Cubic Cs2CaCdBr6 from first principles

Cs2CaCdBr6 was modelled from Cs2MgCdBr6 (Fm-3m) by replacing Mg by Ca.

How was it computed?
HSE06: hybrid DFT (VASP), gave the structure
r2SCAN: meta-GGA DFT (VASP), relaxed for itself
PET-MAD-S 1.6: machine-learned potential, relaxed for itself

Computing times, on virtual CPUs of a shared Intel Xeon server
Method | k-points | One run
HSE06 (VASP) | 3×3×3 | 6.1 min on 6 CPUs
r2SCAN (VASP) | 4×4×4 | 1.9 min on 2 CPUs
r2SCAN+rVV10 (VASP) | 4×4×4 | 9.7 min on 1 CPU
mBEEF (VASP) | 4×4×4 | 2.4 min on 2 CPUs
Hartree-Fock (VASP) | 2×2×2 | 7.9 min on 1 CPU
PET-MAD-S 1.6 | n/a | under 1 s on 1 CPU
One run is the wall time to compute the 10-atom cell from scratch, at fixed geometry with those k-points, plus any analysis of its bands, orbitals and charges, which differs between methods. Semilocal runs correct the energies, forces and stresses of HSE06 (VASP) for a coarse k-mesh, and a single run's time leaves them out.

The formation energy's elemental references include the Br2 molecule.

What does the calculation predict?
Property | Method and value
Band gap (eV) | HSE06 gives 4.02, r2SCAN gives 3.48
Formation energy (eV/atom) | HSE06 gives −1.811, r2SCAN gives −1.973, PET-MAD-S 1.6 gives −1.982
Volume per atom (Å³) | HSE06 gives 36.18, r2SCAN gives 35.65, PET-MAD-S 1.6 gives 35.50
Bulk modulus (GPa) | PET-MAD-S 1.6 gives 23

In HSE06 the gap is direct; the valence edge is mainly Br p. Hartree-Fock typically makes a semiconductor's gap 5.9 eV too wide. Hartree-Fock in the program VASP disagrees on the band gap, giving 11.16 eV. Local-orbital LDA in the program GPAW disagrees on the band gap, giving 2.39 eV.

What is known of its stability?
At 0 K, PBEsol in the program VASP finds a vibration that is very soft or unstable.

Where are the atoms?
The crystal is cubic (Fm-3m). Its primitive cell in POSCAR format:
Cs2CaCdBr6
1.0
0 5.6556 5.6556
5.6556 0 5.6556
5.6556 5.6556 0
Ca Br Cd Cs
1 6 1 2
Direct
0 0 0
0.7458 0.2542 0.2542
0.2542 0.7458 0.7458
0.2542 0.7458 0.2542
0.7458 0.2542 0.7458
0.2542 0.2542 0.7458
0.7458 0.7458 0.2542
0.5 0.5 0.5
0.25 0.25 0.25
0.75 0.75 0.75